Relaxed structures: Ga3PAs2

In Ga3PAs2, every P atom was replaced by N or Sb. Each began in the structure of Ga3PAs2, and the atoms and the lattice relaxed within its symmetry.

Ga3PAs2 (P3m1), relaxed in LDA (VASP):
{"group": "P3m1", "cell": {"a": 3.917, "c": 9.599}, "sites": [["As", "1a", 0, 0, 0.7532], ["As", "1c", "2/3", "1/3", 0.4139], ["Ga", "1a", 0, 0, 0.0065], ["Ga", "1b", "1/3", "2/3", 0.3268], ["Ga", "1c", "2/3", "1/3", 0.6665], ["P", "1b", "1/3", "2/3", 0.0831]]}

Ga3NAs2 (P3m1), relaxed in LDA (VASP):
{"group": "P3m1", "cell": {"a": 3.71, "c": 9.186}, "sites": [["As", "1a", 0, 0, 0.768], ["As", "1c", "2/3", "1/3", 0.4035], ["Ga", "1a", 0, 0, 0.0325], ["Ga", "1b", "1/3", "2/3", 0.2956], ["Ga", "1c", "2/3", "1/3", 0.6644], ["N", "1b", "1/3", "2/3", 0.0859]]}

Ga3NAs2 (P3m1), relaxed in PBE (GPAW):
{"group": "P3m1", "cell": {"a": 3.818, "c": 9.434}, "sites": [["As", "1a", 0, 0, 0.7676], ["As", "1c", "2/3", "1/3", 0.4034], ["Ga", "1a", 0, 0, 0.0323], ["Ga", "1b", "1/3", "2/3", 0.2964], ["Ga", "1c", "2/3", "1/3", 0.665], ["N", "1b", "1/3", "2/3", 0.0852]]}

Ga3SbAs2 (P3m1), relaxed in LDA (VASP):
{"group": "P3m1", "cell": {"a": 4.078, "c": 9.998}, "sites": [["As", "1a", 0, 0, 0.7434], ["As", "1c", "2/3", "1/3", 0.4231], ["Ga", "1a", 0, 0, 0.9858], ["Ga", "1b", "1/3", "2/3", 0.3464], ["Ga", "1c", "2/3", "1/3", 0.667], ["Sb", "1b", "1/3", "2/3", 0.0843]]}
